Cubic MgZnAl4Se8 from first principles

MgZnAl4Se8 was built from ZnAl2Se4 (Fd-3m) by replacing 50% of the Zn by Mg in an ordered pattern.

How was it computed?
Structure relaxed by PBEsol in the program Quantum ESPRESSO. Also run on that structure: the hybrid HSE06 (VASP) and PBEsol+U (VASP; U = 7.5 eV on Zn d). Relaxed separately: the machine-learned potential SevenNet-l3i5.

Computing times, on virtual CPUs of a shared server
Method | k-points | One run
PBEsol (Quantum ESPRESSO) | 4×4×4 | 2.6 min on 2 CPUs
PBEsol+U (VASP) | 4×4×4 | not given
r2SCAN (VASP) | 4×4×4 | not given
HSE06 (VASP) | 2×2×2 | not given
SevenNet-l3i5 | n/a | under 1 s on 1 CPU
One run is the wall time to compute the 14-atom cell from scratch, at fixed geometry with those k-points, plus any analysis of its bands, orbitals and charges, which differs between methods.

The HSE06 k-mesh misses a band edge, which was reached by a step of 0.22 eV along the PBEsol bands. In PBEsol, the valence edge lies off the points of symmetry and was only roughly located, which at times puts the hole mass 10% or more off.

Where are the atoms?
Cubic, F-43m (No. 216), with a = 10.644 Å
Al 16e (0.1246, 0.1246, 0.8754)
Mg 4c (1/4, 1/4, 1/4)
Zn 4b (0, 0, 1/2)
Se 16e (0.1137, 0.1137, 0.1137), 16e (0.1342, 0.1342, 0.6342)

Mg has 4 Se at 2.51 Å; Al has 6 Se at 2.54 to 2.57 Å; Zn has 4 Se at 2.47 Å.

What does the calculation predict?
Band gap (eV): PBEsol gives 1.59, HSE06 gives 2.56, PBEsol+U gives 1.67
Formation energy (eV/atom): PBEsol gives −0.873, SevenNet-l3i5 gives −0.879
Volume per atom (Å³): PBEsol gives 21.54, SevenNet-l3i5 gives 22.28
Mean static permittivity: PBEsol gives 12.5
Bulk modulus (GPa): PBEsol gives 71, SevenNet-l3i5 gives 67
Harmonic-mean electron mass (m_e): PBEsol gives 0.190, PBEsol+U gives 0.425
Harmonic-mean hole mass (m_e): PBEsol gives 0.56, PBEsol+U gives 0.57
Mean electronic permittivity: PBEsol gives 7.66, PBEsol+U gives 7.48

In PBEsol the gap is indirect; the valence edge is mainly Se p; the conduction edge is mainly Zn s and Se s.

What is known of its stability?
At 0 K, PBEsol finds no imaginary vibration at the zone centre.